Relaxed structures: HfNb3N4

Films of HfNb3N4 with (100) faces were cut to different thicknesses. Each has the bulk's composition, and bare surfaces. Indices refer to the conventional cell of the ordered crystal (Imm2). On the hexagonal axes of the simpler crystal in which Nb and Hf aren't told apart, (100) is of the type {11-20}. The in-plane lattice was held at the bulk's, and all atoms relaxed.

HfNb3N4 (Imm2), relaxed in PBE (Quantum ESPRESSO):
{"group": "Imm2", "cell": {"a": 3.018, "b": 11.094, "c": 5.235}, "sites": [["Hf", "2b", 0, 0.5, 0.6675], ["N", "4d", 0, 0.1278, 0.9982], ["N", "4d", 0, 0.3731, 0.0025], ["Nb", "2a", 0, 0, 0.6646], ["Nb", "4d", 0, 0.2505, 0.3333]]}

The (100) surface of HfNb3N4 (Imm2), 4.5 Å film, relaxed in PBE (Quantum ESPRESSO):
24
Lattice="5.2348 0 0 0 11.0942 0 0 0 16.017" pbc="T T F"
Hf 4.134 0 6.534
N 2.616 4.143 6.534
N 2.616 6.951 6.534
N 2.614 1.403 6.59
Nb 1.163 2.771 6.646
Nb 4.04 5.547 6.645
Nb 1.163 8.323 6.646
N 2.614 9.691 6.59
Nb 1.667 0 8.008
N 5.21 1.362 8.008
Nb 3.626 2.762 8.008
N 5.216 4.137 8.008
Hf 1.597 5.547 8.008
N 5.216 6.958 8.008
Nb 3.626 8.332 8.008
N 5.21 9.733 8.008
N 2.614 1.403 9.427
Nb 1.163 2.771 9.371
Nb 4.04 5.547 9.372
Nb 1.163 8.323 9.371
N 2.614 9.691 9.427
Hf 4.134 0 9.483
N 2.616 4.143 9.483
N 2.616 6.951 9.483

The (100) surface of HfNb3N4 (Imm2), 6.0 Å film, relaxed in PBE (Quantum ESPRESSO):
32
Lattice="5.2348 0 0 0 11.0942 0 0 0 17.5254" pbc="T T F"
Hf 4.099 0 6.467
N 2.617 1.42 6.572
Nb 1.143 2.803 6.63
N 2.625 4.145 6.572
N 2.625 6.949 6.572
Nb 1.143 8.291 6.63
N 2.617 9.674 6.572
Nb 4.089 5.547 6.688
N 5.222 1.392 7.904
N 5.222 9.703 7.904
Nb 1.663 0 7.952
Nb 3.578 2.774 7.986
N 5.233 4.131 7.983
Hf 1.66 5.547 8.01
N 5.233 6.963 7.983
Nb 3.578 8.321 7.986
Hf 4.277 0 9.515
N 2.616 1.416 9.543
Nb 0.961 2.774 9.54
Nb 0.961 8.321 9.54
N 2.616 9.678 9.543
N 2.605 4.155 9.622
Nb 4.281 5.547 9.574
N 2.605 6.939 9.622
Nb 1.471 0 10.837
Nb 3.76 2.744 10.895
Nb 3.76 8.35 10.895
N 0.008 1.402 10.954
N 0 4.127 10.953
N 0 6.967 10.953
N 0.008 9.692 10.954
Hf 1.481 5.547 11.059

The (100) surface of HfNb3N4 (Imm2), 7.5 Å film, relaxed in PBE (Quantum ESPRESSO):
40
Lattice="5.2348 0 0 0 11.0942 0 0 0 19.0339" pbc="T T F"
Hf 4.139 0 6.49
N 2.627 4.127 6.526
N 2.627 6.967 6.526
N 2.631 1.418 6.599
Nb 1.125 2.744 6.614
Nb 4.053 5.547 6.621
Nb 1.125 8.35 6.614
N 2.631 9.676 6.599
Nb 1.699 0 7.995
N 0.003 1.409 7.964
Nb 3.561 2.786 8.006
N 5.227 4.14 7.958
Hf 1.668 5.547 7.969
N 5.227 6.954 7.958
Nb 3.561 8.309 8.006
N 0.003 9.685 7.964
Hf 4.333 0 9.517
N 2.606 1.406 9.517
Nb 0.889 2.773 9.517
N 2.616 4.135 9.517
Nb 4.331 5.547 9.517
N 2.616 6.96 9.517
Nb 0.889 8.321 9.517
N 2.606 9.688 9.517
Nb 1.699 0 11.039
Nb 3.561 2.786 11.028
Nb 3.561 8.309 11.028
N 0.003 1.409 11.07
N 5.227 4.14 11.075
Hf 1.668 5.547 11.065
N 5.227 6.954 11.075
N 0.003 9.685 11.07
N 2.631 1.418 12.435
Nb 1.125 2.744 12.42
Nb 4.053 5.547 12.413
Nb 1.125 8.35 12.42
N 2.631 9.676 12.435
Hf 4.139 0 12.544
N 2.627 4.127 12.508
N 2.627 6.967 12.508
